Relaxed structures: NbRh

The amount of Cd in NbRh was varied, by putting it in place of one Rh atom (site 2 of 2) in cells of 24 and 12 atoms. In each cell the atoms and the lattice relaxed.

Cd substituting for Rh (site 2 of 2) in NbRh (Pmma), 8.33% Cd, relaxed in r2SCAN:
24
Lattice="-0.0271 2.8436 4.8756 -0.0271 -2.8436 4.8756 13.7228 0 -0.0768" pbc="T T T"
Nb 3.518 -0.033 0.127
Nb 7.997 0.001 1.594
Nb 12.471 -0.021 1.591
Rh 3.417 -1.422 2.543
Rh 3.42 1.422 2.516
Nb 1.142 0 3.241
Nb 5.696 -0.003 3.22
Rh 7.988 -1.422 4.027
Rh 12.547 -1.422 3.989
Rh 7.987 1.422 4.02
Rh 12.572 1.422 3.999
Nb 10.271 0.005 4.613
Nb 3.491 0.033 5.002
Cd 1.082 -1.422 5.681
Rh 5.724 -1.422 5.674
Rh 1.121 1.422 5.693
Rh 5.716 1.422 5.678
Nb 7.969 -0.001 6.47
Nb 12.444 0.021 6.466
Rh 10.216 -1.422 7.121
Rh 10.205 1.422 7.127
Nb 1.115 0 8.116
Nb 5.669 0.003 8.095
Nb 10.244 -0.005 9.488

Cd substituting for Rh (site 2 of 2) in NbRh (Pmma), 8.33% Cd, relaxed in PBEsol:
24
Lattice="-0.0248 2.8237 4.8423 -0.0248 -2.8237 4.8423 13.633 0 -0.0704" pbc="T T T"
Nb 3.49 -0.031 0.113
Nb 7.947 0.001 1.578
Nb 12.395 -0.02 1.588
Rh 3.397 -1.412 2.519
Rh 3.401 1.412 2.497
Nb 1.133 0.001 3.221
Nb 5.664 -0.003 3.195
Rh 7.937 -1.412 3.996
Rh 12.465 -1.412 3.969
Rh 7.935 1.412 3.989
Rh 12.49 1.412 3.981
Nb 10.205 0.005 4.609
Nb 3.465 0.031 4.956
Cd 1.081 -1.412 5.645
Rh 5.683 -1.412 5.633
Rh 5.677 1.412 5.637
Rh 1.117 1.412 5.657
Nb 7.922 -0.001 6.42
Nb 12.37 0.02 6.43
Rh 10.156 -1.412 7.088
Rh 10.145 1.412 7.095
Nb 5.639 0.003 8.037
Nb 1.108 -0.001 8.063
Nb 10.18 -0.005 9.452

Cd substituting for Rh (site 2 of 2) in NbRh (Pmma), 8.33% Cd, relaxed in HSE06:
24
Lattice="-0.0316 2.8302 4.8632 -0.0316 -2.8302 4.8632 13.6377 0 -0.0899" pbc="T T T"
Nb 3.515 -0.034 0.12
Nb 7.933 0 1.624
Nb 12.382 -0.022 1.561
Rh 3.386 -1.415 2.518
Rh 3.391 1.415 2.493
Nb 1.134 0 3.209
Nb 5.644 -0.004 3.224
Rh 12.466 -1.415 3.948
Rh 7.947 -1.415 4.045
Rh 7.944 1.415 4.035
Rh 12.49 1.415 3.956
Nb 10.216 0.005 4.572
Nb 3.483 0.034 4.983
Cd 1.07 -1.415 5.644
Rh 5.695 -1.415 5.671
Rh 1.108 1.415 5.653
Rh 5.684 1.415 5.678
Nb 12.35 0.022 6.424
Nb 7.901 0 6.487
Rh 10.133 -1.415 7.096
Rh 10.124 1.415 7.101
Nb 1.102 0 8.072
Nb 5.612 0.004 8.087
Nb 10.184 -0.005 9.436

Cd substituting for Rh (site 2 of 2) in NbRh (Pmma), 16.7% Cd, relaxed in r2SCAN:
12
Lattice="0 2.8525 0 -0.0627 0 4.917 13.7585 0 -0.1773" pbc="T T T"
Nb 3.601 0 0.014
Cd 1.119 1.426 0.801
Rh 5.775 1.426 0.753
Nb 7.983 0 1.587
Nb 12.439 0 1.563
Rh 10.224 1.426 2.224
Rh 3.397 1.426 2.455
Nb 5.698 0 3.185
Nb 1.118 0 3.257
Rh 7.997 1.426 4.036
Rh 12.551 1.426 3.961
Nb 10.271 0 4.602

Cd substituting for Rh (site 2 of 2) in NbRh (Pmma), 16.7% Cd, relaxed in PBEsol:
12
Lattice="0 2.8296 0 -0.0533 0 4.881 13.6775 0 -0.1508" pbc="T T T"
Nb 3.57 0 0.014
Rh 5.734 1.415 0.745
Cd 1.116 1.415 0.806
Nb 7.948 0 1.564
Nb 12.373 0 1.585
Rh 10.177 1.415 2.242
Rh 3.385 1.415 2.444
Nb 1.116 0 3.244
Nb 5.678 0 3.158
Rh 7.95 1.415 3.998
Rh 12.486 1.415 3.964
Nb 10.213 0 4.617

Cd substituting for Rh (site 2 of 2) in NbRh (Pmma), 16.7% Cd, relaxed in HSE06:
12
Lattice="0 2.8653 0 -0.1247 0 4.8734 13.6864 0 -0.3501" pbc="T T T"
Nb 3.614 0 -0.009
Cd 1.109 1.433 0.687
Rh 5.743 1.433 0.79
Nb 12.359 0 1.262
Nb 7.833 0 1.681
Rh 10.08 1.433 1.944
Rh 3.321 1.433 2.403
Nb 1.058 0 3.117
Nb 5.608 0 3.218
Rh 12.434 1.433 3.629
Rh 7.979 1.433 4.094
Nb 10.232 0 4.324
